Relaxed structures: ScCo2Pb

In ScCo2Pb, every Co atom was replaced by Ni, Ir or Pt. Each began in the structure of ScCo2Pb, and the atoms and the lattice relaxed within its symmetry.

ScCo2Pb (Fm-3m), spin-polarized, relaxed in r2SCAN (our DFT code):
{"group": "Fm-3m", "cell": {"a": 6.298}, "sites": [["Co", "8c", 0.25, 0.25, 0.25], ["Pb", "4b", 0, 0, 0.5], ["Sc", "4a", 0, 0, 0]]}

ScCo2Pb (Fm-3m), spin-polarized, relaxed in rMS-RPBEl (VASP):
{"group": "Fm-3m", "cell": {"a": 6.31}, "sites": [["Co", "8c", 0.25, 0.25, 0.25], ["Pb", "4b", 0, 0, 0.5], ["Sc", "4a", 0, 0, 0]]}

ScCo2Pb (Fm-3m), spin-polarized, relaxed in r2SCAN+rVV10 (VASP):
{"group": "Fm-3m", "cell": {"a": 6.27}, "sites": [["Co", "8c", 0.25, 0.25, 0.25], ["Pb", "4b", 0, 0, 0.5], ["Sc", "4a", 0, 0, 0]]}

ScNi2Pb (Fm-3m), relaxed in PBEsol (our DFT code):
{"group": "Fm-3m", "cell": {"a": 6.269}, "sites": [["Ni", "8c", 0.25, 0.25, 0.25], ["Pb", "4b", 0, 0, 0.5], ["Sc", "4a", 0, 0, 0]]}

ScNi2Pb (Fm-3m), relaxed in rMS-RPBEl (VASP):
{"group": "Fm-3m", "cell": {"a": 6.332}, "sites": [["Ni", "8c", 0.25, 0.25, 0.25], ["Pb", "4b", 0, 0, 0.5], ["Sc", "4a", 0, 0, 0]]}

ScNi2Pb (Fm-3m), relaxed in r2SCAN+rVV10 (VASP):
{"group": "Fm-3m", "cell": {"a": 6.289}, "sites": [["Ni", "8c", 0.25, 0.25, 0.25], ["Pb", "4b", 0, 0, 0.5], ["Sc", "4a", 0, 0, 0]]}

ScNi2Pb (Fm-3m), relaxed in HSE06 (our DFT code):
{"group": "Fm-3m", "cell": {"a": 6.303}, "sites": [["Ni", "8c", 0.25, 0.25, 0.25], ["Pb", "4b", 0, 0, 0.5], ["Sc", "4a", 0, 0, 0]]}

ScIr2Pb (Fm-3m), spin-polarized, unstable to distortion according to a learned potential, relaxed in PBEsol (our DFT code):
{"group": "Fm-3m", "cell": {"a": 6.504}, "sites": [["Ir", "8c", 0.25, 0.25, 0.25], ["Pb", "4b", 0, 0, 0.5], ["Sc", "4a", 0, 0, 0]]}

ScIr2Pb (Fm-3m), spin-polarized, unstable to distortion according to a learned potential, relaxed in rMS-RPBEl (VASP):
{"group": "Fm-3m", "cell": {"a": 6.543}, "sites": [["Ir", "8c", 0.25, 0.25, 0.25], ["Pb", "4b", 0, 0, 0.5], ["Sc", "4a", 0, 0, 0]]}

ScIr2Pb (Fm-3m), spin-polarized, unstable to distortion according to a learned potential, relaxed in r2SCAN+rVV10 (VASP):
{"group": "Fm-3m", "cell": {"a": 6.531}, "sites": [["Ir", "8c", 0.25, 0.25, 0.25], ["Pb", "4b", 0, 0, 0.5], ["Sc", "4a", 0, 0, 0]]}

ScIr2Pb (Fm-3m), spin-polarized, unstable to distortion according to a learned potential, relaxed in HSE06 (our DFT code):
{"group": "Fm-3m", "cell": {"a": 6.523}, "sites": [["Ir", "8c", 0.25, 0.25, 0.25], ["Pb", "4b", 0, 0, 0.5], ["Sc", "4a", 0, 0, 0]]}

ScPt2Pb (Fm-3m), relaxed in PBEsol (our DFT code):
{"group": "Fm-3m", "cell": {"a": 6.645}, "sites": [["Pb", "4b", 0, 0, 0.5], ["Pt", "8c", 0.25, 0.25, 0.25], ["Sc", "4a", 0, 0, 0]]}

ScPt2Pb (Fm-3m), relaxed in LDA (VASP):
{"group": "Fm-3m", "cell": {"a": 6.598}, "sites": [["Pb", "4b", 0, 0, 0.5], ["Pt", "8c", 0.25, 0.25, 0.25], ["Sc", "4a", 0, 0, 0]]}

ScPt2Pb (Fm-3m), relaxed in rMS-RPBEl (VASP):
{"group": "Fm-3m", "cell": {"a": 6.693}, "sites": [["Pb", "4b", 0, 0, 0.5], ["Pt", "8c", 0.25, 0.25, 0.25], ["Sc", "4a", 0, 0, 0]]}

ScPt2Pb (Fm-3m), relaxed in r2SCAN+rVV10 (VASP):
{"group": "Fm-3m", "cell": {"a": 6.672}, "sites": [["Pb", "4b", 0, 0, 0.5], ["Pt", "8c", 0.25, 0.25, 0.25], ["Sc", "4a", 0, 0, 0]]}

ScPt2Pb (Fm-3m), relaxed in HSE06 (our DFT code):
{"group": "Fm-3m", "cell": {"a": 6.672}, "sites": [["Pb", "4b", 0, 0, 0.5], ["Pt", "8c", 0.25, 0.25, 0.25], ["Sc", "4a", 0, 0, 0]]}

ScPt2Pb (Fm-3m), held on the lattice of ScCo2Pb, relaxed in r2SCAN (our DFT code):
{"group": "Fm-3m", "cell": {"a": 6.298}, "sites": [["Pb", "4b", 0, 0, 0.5], ["Pt", "8c", 0.25, 0.25, 0.25], ["Sc", "4a", 0, 0, 0]]}

ScPt2Pb (Fm-3m), held on the lattice of ScCo2Pb, relaxed in PBEsol (our DFT code):
{"group": "Fm-3m", "cell": {"a": 6.212}, "sites": [["Pb", "4b", 0, 0, 0.5], ["Pt", "8c", 0.25, 0.25, 0.25], ["Sc", "4a", 0, 0, 0]]}

ScPt2Pb (Fm-3m), held on the lattice of ScCo2Pb, relaxed in rMS-RPBEl (VASP):
{"group": "Fm-3m", "cell": {"a": 6.31}, "sites": [["Pb", "4b", 0, 0, 0.5], ["Pt", "8c", 0.25, 0.25, 0.25], ["Sc", "4a", 0, 0, 0]]}

ScPt2Pb (Fm-3m), held on the lattice of ScCo2Pb, relaxed in r2SCAN+rVV10 (VASP):
{"group": "Fm-3m", "cell": {"a": 6.27}, "sites": [["Pb", "4b", 0, 0, 0.5], ["Pt", "8c", 0.25, 0.25, 0.25], ["Sc", "4a", 0, 0, 0]]}

ScPt2Pb (Fm-3m), held on the lattice of ScCo2Pb, relaxed in HSE06 (our DFT code):
{"group": "Fm-3m", "cell": {"a": 6.498}, "sites": [["Pb", "4b", 0, 0, 0.5], ["Pt", "8c", 0.25, 0.25, 0.25], ["Sc", "4a", 0, 0, 0]]}
